Relaxed structures: LaIr2O6

In LaIr2O6, a fraction x of the Ir atoms was replaced by Rh. Every composition used one cell of 9 atoms with 2 of these sites, and the atoms and the lattice relaxed.

LaIr2O6 (P-31m), spin-polarized, relaxed in r2SCAN (VASP):
{"group": "P-31m", "cell": {"a": 5.284, "c": 5.103}, "sites": [["Ir", "2d", "1/3", "2/3", 0.5], ["La", "1a", 0, 0, 0], ["O", "6k", 0, 0.3659, 0.2908]]}

LaIr2O6 (P-31m), spin-polarized, relaxed in PBEsol (GPAW):
{"group": "P-31m", "cell": {"a": 5.252, "c": 5.049}, "sites": [["Ir", "2d", "1/3", "2/3", 0.5], ["La", "1a", 0, 0, 0], ["O", "6k", 0, 0.3672, 0.2907]]}

LaIr2O6 (P-31m), spin-polarized, relaxed in SOGGA (VASP):
{"group": "P-31m", "cell": {"a": 5.252, "c": 5.042}, "sites": [["Ir", "2d", "1/3", "2/3", 0.5], ["La", "1a", 0, 0, 0], ["O", "6k", 0, 0.3663, 0.2891]]}

LaIrRhO6 (P312), spin-polarized, not the ground state, relaxed in PBEsol (GPAW):
{"group": "P312", "cell": {"a": 5.222, "c": 5.073}, "sites": [["Ir", "1f", "2/3", "1/3", 0.5], ["La", "1a", 0, 0, 0], ["O", "6l", 0.3709, 0.0062, 0.2897], ["Rh", "1d", "1/3", "2/3", 0.5]]}

LaIrRhO6 (P312), spin-polarized, not the ground state, relaxed in SOGGA (VASP):
{"group": "P312", "cell": {"a": 5.203, "c": 5.066}, "sites": [["Ir", "1f", "2/3", "1/3", 0.5], ["La", "1a", 0, 0, 0], ["O", "6l", 0.3688, 0.0025, 0.2892], ["Rh", "1d", "1/3", "2/3", 0.5]]}

LaRh2O6 (P-31m), spin-polarized, relaxed in PBEsol (GPAW):
{"group": "P-31m", "cell": {"a": 5.197, "c": 5.072}, "sites": [["La", "1a", 0, 0, 0], ["O", "6k", 0, 0.37, 0.2882], ["Rh", "2d", "1/3", "2/3", 0.5]]}

LaRh2O6 (P-31m), spin-polarized, relaxed in SOGGA (VASP):
{"group": "P-31m", "cell": {"a": 5.164, "c": 5.056}, "sites": [["La", "1a", 0, 0, 0], ["O", "6k", 0, 0.3705, 0.2886], ["Rh", "2d", "1/3", "2/3", 0.5]]}
